Relaxed structures: Y4CSeS

In Y4CSeS, every Y atom was replaced by Sc, In, La or Lu. Each began in the structure of Y4CSeS, and the atoms and the lattice relaxed within its symmetry.

Y4CSeS (Imma), relaxed in PBEsol (VASP):
{"group": "Imma", "cell": {"a": 7.562, "b": 10.909, "c": 7.827}, "sites": [["C", "4c", 0.25, 0.25, 0.25], ["S", "4a", 0, 0, 0], ["Se", "4b", 0, 0, 0.5], ["Y", "4e", 0, 0.25, 0.0339], ["Y", "4e", 0, 0.25, 0.4626], ["Y", "8g", 0.25, 0.0242, 0.25]]}

In4CSeS (Imma), unstable to distortion according to a learned potential, relaxed in r2SCAN (VASP):
{"group": "Imma", "cell": {"a": 7.522, "b": 12.49, "c": 7.117}, "sites": [["C", "4c", 0.25, 0.25, 0.25], ["In", "4e", 0, 0.25, 0.5051], ["In", "4e", 0, 0.25, 0.9931], ["In", "8g", 0.25, 0.0688, 0.25], ["S", "4a", 0, 0, 0], ["Se", "4b", 0, 0, 0.5]]}

La4CSeS (Imma), relaxed in r2SCAN (VASP):
{"group": "Imma", "cell": {"a": 8.054, "b": 11.761, "c": 8.648}, "sites": [["C", "4c", 0.25, 0.25, 0.25], ["La", "4e", 0, 0.25, 0.0432], ["La", "4e", 0, 0.25, 0.4544], ["La", "8g", 0.25, 0.0198, 0.25], ["S", "4a", 0, 0, 0], ["Se", "4b", 0, 0, 0.5]]}

Lu4CSeS (Imma), relaxed in r2SCAN (VASP):
{"group": "Imma", "cell": {"a": 7.445, "b": 10.759, "c": 7.62}, "sites": [["C", "4c", 0.25, 0.25, 0.25], ["Lu", "4e", 0, 0.25, 0.0304], ["Lu", "4e", 0, 0.25, 0.4649], ["Lu", "8g", 0.25, 0.0272, 0.25], ["S", "4a", 0, 0, 0], ["Se", "4b", 0, 0, 0.5]]}

Lu4CSeS (Imma), held on the lattice of Y4CSeS, relaxed in PBEsol (VASP):
{"group": "Imma", "cell": {"a": 7.561, "b": 10.909, "c": 7.826}, "sites": [["C", "4c", 0.25, 0.25, 0.25], ["Lu", "4e", 0, 0.25, 0.0402], ["Lu", "4e", 0, 0.25, 0.4553], ["Lu", "8g", 0.25, 0.0301, 0.25], ["S", "4a", 0, 0, 0], ["Se", "4b", 0, 0, 0.5]]}

Lu4CSeS (Imma), held on the lattice of Y4CSeS, relaxed in r2SCAN (VASP):
{"group": "Imma", "cell": {"a": 7.664, "b": 11.046, "c": 7.88}, "sites": [["C", "4c", 0.25, 0.25, 0.25], ["Lu", "4e", 0, 0.25, 0.0389], ["Lu", "4e", 0, 0.25, 0.4569], ["Lu", "8g", 0.25, 0.0311, 0.25], ["S", "4a", 0, 0, 0], ["Se", "4b", 0, 0, 0.5]]}
